Computed properties of Cd4BeS5 (R3m)

Cd4BeS5 was derived from Cd4ZnS5 (R3m) by replacing Zn by Be.

How was it computed?
Structure relaxed by r2SCAN in the program VASP. Also run on that structure: G0W0@r2SCAN (VASP). Relaxed separately: PBEsol (VASP).

Computing times, on virtual CPUs of a shared AMD EPYC server
Method | k-points | One run
r2SCAN (VASP) | 7×7×7 | 3.3 min on 12 CPUs
PBEsol (VASP) | 7×7×7 | 2.8 min on 2 CPUs
HSE06 (VASP) | 4×4×4 | 12 min on 16 CPUs
G0W0@r2SCAN (VASP) | 3×3×3 | 43 min on 16 CPUs
evGW0@r2SCAN (VASP) | 3×3×3 | 61 min on 16 CPUs
One run is the wall time to compute the 10-atom cell from scratch, at fixed geometry with those k-points, plus any analysis of its bands, orbitals and charges, which differs between methods.

A machine-learned potential finds that this structure, once disturbed, distorts and gains at least 27 meV per atom. The G0W0@r2SCAN gap is rough, as its basis and k-mesh aren't fully converged. The formation energy's elemental references include the S8 molecule.

Where are the atoms?
The crystal is trigonal (R3m). Its primitive cell in POSCAR format:
Cd4BeS5
1.0
-2.0038 -3.4706 0
4.0075 0 0
0 2.3137 16.6876
S Be Cd
5 1 4
Direct
0.8972 0.9486 0.8458
0.5114 0.7557 0.2671
0.0893 0.5446 0.6339
0.7043 0.3521 0.0564
0.3174 0.1587 0.4761
0.3995 0.1998 0.5993
0.9976 0.9988 0.9964
0.6118 0.8059 0.4177
0.1903 0.5952 0.7855
0.8047 0.4023 0.207

What is known of its stability?
At 0 K, the machine-learned potential PET-MAD-S 1.6 finds it unstable, with imaginary vibration in a supercell of 40 atoms (down to 60i cm⁻¹).

What does the calculation predict?
Band gap (eV): r2SCAN gives 1.76, G0W0@r2SCAN gives 2.42, PBEsol gives 1.25
Formation energy (eV/atom): r2SCAN gives −0.786, PBEsol gives −0.625
Volume per atom (Å³): r2SCAN gives 23.21, PBEsol gives 22.63
Harmonic-mean electron mass (m_e): r2SCAN gives 0.188, PBEsol gives 0.152

In r2SCAN the gap is direct; the valence edge is mainly S p; the conduction edge is mainly Cd s and S s. The self-consistent evGW0@r2SCAN in the program VASP gives a band gap of 2.49 eV.